Relaxed structures: BaPt4Si4

Films of BaPt4Si4 with (100) faces were cut to different thicknesses. Each has the bulk's composition, and bare surfaces. Indices refer to the conventional cell of the ordered crystal (I4/m). The in-plane lattice was held at the bulk's, and all atoms relaxed.

The (100) surface of BaPt4Si4 (I4/m), 4.2 Å film, relaxed in r2SCAN:
9
Lattice="4.6031 0 0 0 8.5019 0 0 0 16.144" pbc="T T F"
Pt 0 0.695 6.598
Si 2.302 1.215 6.845
Pt 2.302 7.381 6.799
Si 0 6.892 7.27
Ba 2.302 4.251 8.072
Si 0 1.61 8.874
Pt 2.302 1.121 9.345
Si 2.302 7.287 9.299
Pt 0 7.807 9.546
